Zn2MgAl2 (I4/mmm)

This crystal was built from Zn2InAl2 (I4/mmm) by replacing In by Mg.

Method
r2SCAN: meta-GGA DFT (our DFT code), gave the structure
HSE06: hybrid DFT (our DFT code), relaxed for itself

Computing times, on virtual CPUs of a shared AMD EPYC server
Method | k-points | One run
r2SCAN (our DFT code) | 10×10×10 | 43 s on 1 CPU
MS-B86bl (VASP) | 10×10×10 | not given
r2SCAN+SOC (our DFT code) | 10×10×10 | 62 s on 1 CPU
HISS (our DFT code) | 8×8×8 | 39 s on 4 CPUs
HSE06 (our DFT code) | 8×8×8 | 39 s on 4 CPUs
One run is the wall time to compute the 5-atom cell from scratch, at fixed geometry with those k-points, plus any analysis of its bands, orbitals and charges, which differs between methods.

The plasma energy is the unscreened one, from the bands' slopes on the Fermi surface, which was sampled on a fine grid of its own, and not on the k-mesh. It is not the plasmon's energy, which is shifted by transitions between bands. Among metals that have been measured, Drude fits to optical data mostly come within 10% of such values for simple and noble metals. They are up to about 40% lower for transition metals and their compounds, and lower still for strongly correlated ones. The mean over directions is a root mean square, and can be far from the value in any one direction: here the values in the basal plane and along c differ by a factor of up to 1.9. The resistivity is only the part that phonons cause in a perfect, ordered crystal, by the Boltzmann equation with harmonic phonons and no thermal expansion. In tests, half of 74 compounds measured 1.1 to 2 times r2SCAN's value, or 1.2 to 2.1 times PBEsol's, in part from their defects. A quarter measured more, carbides often several times as much, and a few about a third less than was computed. The mean over directions is the inverse of the mean conductivity, and is near a polycrystal's value. HSE06 tends to make a metal's bands too wide and its moments too large, so a GGA is often nearer to measurement.

Properties
Property | r2SCAN | HSE06
Formation energy (eV/atom) | −0.021 | −0.007
Volume per atom (Å³) | 17.52 | 18.06
Resistivity from phonons at 300 K (mean over directions), in μΩ cm | 8.13 | n/a
Drude plasma energy (mean over directions), in eV | 7.12 | n/a

It has no band gap in r2SCAN. It has none in HISS or HSE06 either.

Stability
At 0 K, r2SCAN finds no imaginary vibration in a supercell of 320 atoms, though the machine-learned potential PET-MAD-S 1.6 finds it unstable, with imaginary vibration in a supercell of 40 atoms (down to 29i cm⁻¹).

Structure
The crystal is tetragonal (I4/mmm). Its primitive cell in extended XYZ format, in Å:
5
Lattice="0 -3.8831 0 -3.8831 0 0 1.9416 -1.9416 -5.8105" pbc="T T T"
Al -1.942 -3.883 -2.905
Al 0 -1.942 -2.905
Zn -1.942 -1.942 -1.193
Zn 0 -3.883 -4.618
Mg 0 0 0